Relaxed structures: Ba2Sr3InGa5

One point defect at a time was put into Ba2Sr3InGa5: Ga vacancy (3-fold site); Ga vacancy (4-fold site); Ba vacancy. The perfect cell has 33 atoms. Its lattice was held, and the atoms relaxed.

A neutral Ga vacancy (3-fold site) in Ba2Sr3InGa5 (P-6m2), 33-atom cell, relaxed in r2SCAN:
{"group": "P31m", "cell": {"a": 10.229, "c": 10.743}, "sites": [["Ba", "3c", 0, 0.3312, 0.8011], ["Ba", "3c", 0, 0.3407, 0.199], ["Ga", "1a", 0, 0, 0.315], ["Ga", "2b", "1/3", "2/3", 0.3298], ["Ga", "2b", "1/3", "2/3", 0.6696], ["Ga", "3c", 0, 0.1654, 0.5051], ["Ga", "6d", 0.1491, 0.4757, 0.5006], ["In", "3c", 0, 0.6681, 0.9935], ["Sr", "1a", 0, 0, 0.0157], ["Sr", "2b", "1/3", "2/3", 0.9972], ["Sr", "3c", 0, 0.6586, 0.6647], ["Sr", "3c", 0, 0.6738, 0.3328]]}

A neutral Ga vacancy (3-fold site) in Ba2Sr3InGa5 (P-6m2), 33-atom cell, relaxed in PBEsol:
{"group": "P31m", "cell": {"a": 10.089, "c": 10.593}, "sites": [["Ba", "3c", 0, 0.3371, 0.7999], ["Ba", "3c", 0, 0.3398, 0.2003], ["Ga", "1a", 0, 0, 0.3097], ["Ga", "2b", "1/3", "2/3", 0.3201], ["Ga", "2b", "1/3", "2/3", 0.68], ["Ga", "3c", 0, 0.1657, 0.5056], ["Ga", "6d", 0.1527, 0.4819, 0.5005], ["In", "3c", 0, 0.6675, 0.9947], ["Sr", "1a", 0, 0, 0.0083], ["Sr", "2b", "1/3", "2/3", 0.9989], ["Sr", "3c", 0, 0.6628, 0.6656], ["Sr", "3c", 0, 0.6727, 0.3331]]}

A neutral Ga vacancy (4-fold site) in Ba2Sr3InGa5 (P-6m2), 33-atom cell, relaxed in r2SCAN:
{"group": "Amm2", "cell": {"a": 10.743, "b": 17.718, "c": 10.229}, "sites": [["Ba", "4c", 0.2004, 0, 0.6597], ["Ba", "8f", 0.2011, 0.1685, 0.1689], ["Ga", "4c", 0.337, 0, 0.9983], ["Ga", "4e", 0.5, 0.0752, 0.5829], ["Ga", "4e", 0.5, 0.0926, 0.0951], ["Ga", "4e", 0.5, 0.1662, 0.3246], ["Ga", "4e", 0.5, 0.2427, 0.0908], ["Ga", "8f", 0.3205, 0.1674, 0.5032], ["In", "2a", 0, 0, 0.3277], ["In", "4d", 0, 0.1673, 0.8305], ["Sr", "2a", 0, 0, 0.9944], ["Sr", "4c", 0.3318, 0, 0.3322], ["Sr", "4d", 0, 0.1675, 0.4989], ["Sr", "8f", 0.334, 0.1645, 0.8353]]}

A neutral Ga vacancy (4-fold site) in Ba2Sr3InGa5 (P-6m2), 33-atom cell, relaxed in PBEsol:
{"group": "Amm2", "cell": {"a": 10.593, "b": 17.474, "c": 10.089}, "sites": [["Ba", "4c", 0.2007, 0, 0.3264], ["Ba", "8f", 0.2024, 0.1678, 0.8352], ["Ga", "4c", 0.3278, 0, 0.6657], ["Ga", "4e", 0.5, 0.0763, 0.2518], ["Ga", "4e", 0.5, 0.0907, 0.7607], ["Ga", "4e", 0.5, 0.166, 0.9923], ["Ga", "4e", 0.5, 0.2437, 0.7562], ["Ga", "8f", 0.3148, 0.1674, 0.1692], ["In", "2a", 0, 0, 0.995], ["In", "4d", 0, 0.1672, 0.4965], ["Sr", "2a", 0, 0, 0.6615], ["Sr", "4c", 0.3318, 0, 0.0001], ["Sr", "4d", 0, 0.1678, 0.1652], ["Sr", "8f", 0.3337, 0.1649, 0.5018]]}

A neutral Ba vacancy in Ba2Sr3InGa5 (P-6m2), 33-atom cell, relaxed in r2SCAN:
{"group": "P31m", "cell": {"a": 10.229, "c": 10.743}, "sites": [["Ba", "1a", 0, 0, 0.1957], ["Ba", "2b", "1/3", "2/3", 0.1933], ["Ba", "2b", "1/3", "2/3", 0.791], ["Ga", "3c", 0, 0.6531, 0.6685], ["Ga", "3c", 0, 0.6637, 0.3203], ["Ga", "3c", 0, 0.8473, 0.4968], ["Ga", "6d", 0.182, 0.666, 0.4961], ["In", "3c", 0, 0.3525, 0.0142], ["Sr", "3c", 0, 0.2906, 0.6913], ["Sr", "3c", 0, 0.3342, 0.343], ["Sr", "3c", 0, 0.6856, 0.9867]]}

A neutral Ba vacancy in Ba2Sr3InGa5 (P-6m2), 33-atom cell, relaxed in PBEsol:
{"group": "P31m", "cell": {"a": 10.089, "c": 10.593}, "sites": [["Ba", "1a", 0, 0, 0.2051], ["Ba", "2b", "1/3", "2/3", 0.1939], ["Ba", "2b", "1/3", "2/3", 0.7916], ["Ga", "3c", 0, 0.6519, 0.6768], ["Ga", "3c", 0, 0.6642, 0.3107], ["Ga", "3c", 0, 0.8435, 0.4981], ["Ga", "6d", 0.1787, 0.6656, 0.4957], ["In", "3c", 0, 0.3582, 0.0144], ["Sr", "3c", 0, 0.2957, 0.6887], ["Sr", "3c", 0, 0.3346, 0.3418], ["Sr", "3c", 0, 0.6926, 0.987]]}
